Relaxed structures: Ba4SSe3

Biaxial strain was applied to Ba4SSe3 in the (100) plane. Positive strain is tensile. Indices refer to the conventional cell of the ordered crystal (Cmmm). On the cubic axes of the simpler crystal in which S and Se aren't told apart, (100) is of the type {110}. The atoms and the rest of the lattice relaxed, so that the only stress is the imposed one.

Ba4SSe3 (Cmmm), relaxed in r2SCAN+SOC:
{"group": "Cmmm", "cell": {"a": 9.323, "b": 13.183, "c": 4.66}, "sites": [["Ba", "4g", 0.2447, 0, 0], ["Ba", "4j", 0, 0.2473, 0.5], ["S", "2d", 0, 0, 0.5], ["Se", "2c", 0, 0.5, 0.5], ["Se", "4e", 0.25, 0.25, 0]]}

Ba4SSe3 (Cmmm), -2.4% biaxial strain in the (100) plane, relaxed in r2SCAN:
{"group": "Cmmm", "cell": {"a": 9.493, "b": 12.868, "c": 4.549}, "sites": [["Ba", "4g", 0.2447, 0, 0], ["Ba", "4j", 0, 0.2472, 0.5], ["S", "2d", 0, 0, 0.5], ["Se", "2c", 0, 0.5, 0.5], ["Se", "4e", 0.25, 0.25, 0]]}

Ba4SSe3 (Cmmm), -2.4% biaxial strain in the (100) plane, relaxed in PBEsol:
{"group": "Cmmm", "cell": {"a": 9.359, "b": 12.678, "c": 4.482}, "sites": [["Ba", "4g", 0.2445, 0, 0], ["Ba", "4j", 0, 0.2471, 0.5], ["S", "2d", 0, 0, 0.5], ["Se", "2c", 0, 0.5, 0.5], ["Se", "4e", 0.25, 0.25, 0]]}

Ba4SSe3 (Cmmm), -2.4% biaxial strain in the (100) plane, relaxed in r2SCAN+SOC:
{"group": "Cmmm", "cell": {"a": 9.492, "b": 12.867, "c": 4.549}, "sites": [["Ba", "4g", 0.2447, 0, 0], ["Ba", "4j", 0, 0.2472, 0.5], ["S", "2d", 0, 0, 0.5], ["Se", "2c", 0, 0.5, 0.5], ["Se", "4e", 0.25, 0.25, 0]]}

Ba4SSe3 (Cmmm), -1.2% biaxial strain in the (100) plane, relaxed in r2SCAN:
{"group": "Cmmm", "cell": {"a": 9.407, "b": 13.026, "c": 4.605}, "sites": [["Ba", "4g", 0.2447, 0, 0], ["Ba", "4j", 0, 0.2472, 0.5], ["S", "2d", 0, 0, 0.5], ["Se", "2c", 0, 0.5, 0.5], ["Se", "4e", 0.25, 0.25, 0]]}

Ba4SSe3 (Cmmm), -1.2% biaxial strain in the (100) plane, relaxed in PBEsol:
{"group": "Cmmm", "cell": {"a": 9.271, "b": 12.834, "c": 4.537}, "sites": [["Ba", "4g", 0.2445, 0, 0], ["Ba", "4j", 0, 0.2471, 0.5], ["S", "2d", 0, 0, 0.5], ["Se", "2c", 0, 0.5, 0.5], ["Se", "4e", 0.25, 0.25, 0]]}

Ba4SSe3 (Cmmm), -1.2% biaxial strain in the (100) plane, relaxed in r2SCAN+SOC:
{"group": "Cmmm", "cell": {"a": 9.406, "b": 13.025, "c": 4.604}, "sites": [["Ba", "4g", 0.2447, 0, 0], ["Ba", "4j", 0, 0.2472, 0.5], ["S", "2d", 0, 0, 0.5], ["Se", "2c", 0, 0.5, 0.5], ["Se", "4e", 0.25, 0.25, 0]]}

Ba4SSe3 (Cmmm), +1.2% biaxial strain in the (100) plane, relaxed in r2SCAN:
{"group": "Cmmm", "cell": {"a": 9.245, "b": 13.343, "c": 4.717}, "sites": [["Ba", "4g", 0.2447, 0, 0], ["Ba", "4j", 0, 0.2473, 0.5], ["S", "2d", 0, 0, 0.5], ["Se", "2c", 0, 0.5, 0.5], ["Se", "4e", 0.25, 0.25, 0]]}

Ba4SSe3 (Cmmm), +1.2% biaxial strain in the (100) plane, relaxed in PBEsol:
{"group": "Cmmm", "cell": {"a": 9.105, "b": 13.146, "c": 4.647}, "sites": [["Ba", "4g", 0.2445, 0, 0], ["Ba", "4j", 0, 0.2471, 0.5], ["S", "2d", 0, 0, 0.5], ["Se", "2c", 0, 0.5, 0.5], ["Se", "4e", 0.25, 0.25, 0]]}

Ba4SSe3 (Cmmm), +1.2% biaxial strain in the (100) plane, relaxed in r2SCAN+SOC:
{"group": "Cmmm", "cell": {"a": 9.244, "b": 13.341, "c": 4.716}, "sites": [["Ba", "4g", 0.2447, 0, 0], ["Ba", "4j", 0, 0.2473, 0.5], ["S", "2d", 0, 0, 0.5], ["Se", "2c", 0, 0.5, 0.5], ["Se", "4e", 0.25, 0.25, 0]]}

Ba4SSe3 (Cmmm), +2.4% biaxial strain in the (100) plane, relaxed in r2SCAN:
{"group": "Cmmm", "cell": {"a": 9.17, "b": 13.501, "c": 4.773}, "sites": [["Ba", "4g", 0.2447, 0, 0], ["Ba", "4j", 0, 0.2473, 0.5], ["S", "2d", 0, 0, 0.5], ["Se", "2c", 0, 0.5, 0.5], ["Se", "4e", 0.25, 0.25, 0]]}

Ba4SSe3 (Cmmm), +2.4% biaxial strain in the (100) plane, relaxed in PBEsol:
{"group": "Cmmm", "cell": {"a": 9.027, "b": 13.301, "c": 4.702}, "sites": [["Ba", "4g", 0.2445, 0, 0], ["Ba", "4j", 0, 0.2471, 0.5], ["S", "2d", 0, 0, 0.5], ["Se", "2c", 0, 0.5, 0.5], ["Se", "4e", 0.25, 0.25, 0]]}

Ba4SSe3 (Cmmm), +2.4% biaxial strain in the (100) plane, relaxed in r2SCAN+SOC:
{"group": "Cmmm", "cell": {"a": 9.17, "b": 13.5, "c": 4.772}, "sites": [["Ba", "4g", 0.2447, 0, 0], ["Ba", "4j", 0, 0.2473, 0.5], ["S", "2d", 0, 0, 0.5], ["Se", "2c", 0, 0.5, 0.5], ["Se", "4e", 0.25, 0.25, 0]]}

Ba4SSe3 (Cmmm), +2.4% biaxial strain in the (100) plane, other dimensions held, relaxed in r2SCAN:
{"group": "Cmmm", "cell": {"a": 9.324, "b": 13.501, "c": 4.773}, "sites": [["Ba", "4g", 0.2448, 0, 0], ["Ba", "4j", 0, 0.2473, 0.5], ["S", "2d", 0, 0, 0.5], ["Se", "2c", 0, 0.5, 0.5], ["Se", "4e", 0.25, 0.25, 0]]}

Ba4SSe3 (Cmmm), +2.4% biaxial strain in the (100) plane, other dimensions held, relaxed in PBEsol:
{"group": "Cmmm", "cell": {"a": 9.186, "b": 13.301, "c": 4.702}, "sites": [["Ba", "4g", 0.2446, 0, 0], ["Ba", "4j", 0, 0.2472, 0.5], ["S", "2d", 0, 0, 0.5], ["Se", "2c", 0, 0.5, 0.5], ["Se", "4e", 0.25, 0.25, 0]]}

Ba4SSe3 (Cmmm), +2.4% biaxial strain in the (100) plane, other dimensions held, relaxed in r2SCAN+SOC:
{"group": "Cmmm", "cell": {"a": 9.323, "b": 13.5, "c": 4.772}, "sites": [["Ba", "4g", 0.2448, 0, 0], ["Ba", "4j", 0, 0.2473, 0.5], ["S", "2d", 0, 0, 0.5], ["Se", "2c", 0, 0.5, 0.5], ["Se", "4e", 0.25, 0.25, 0]]}
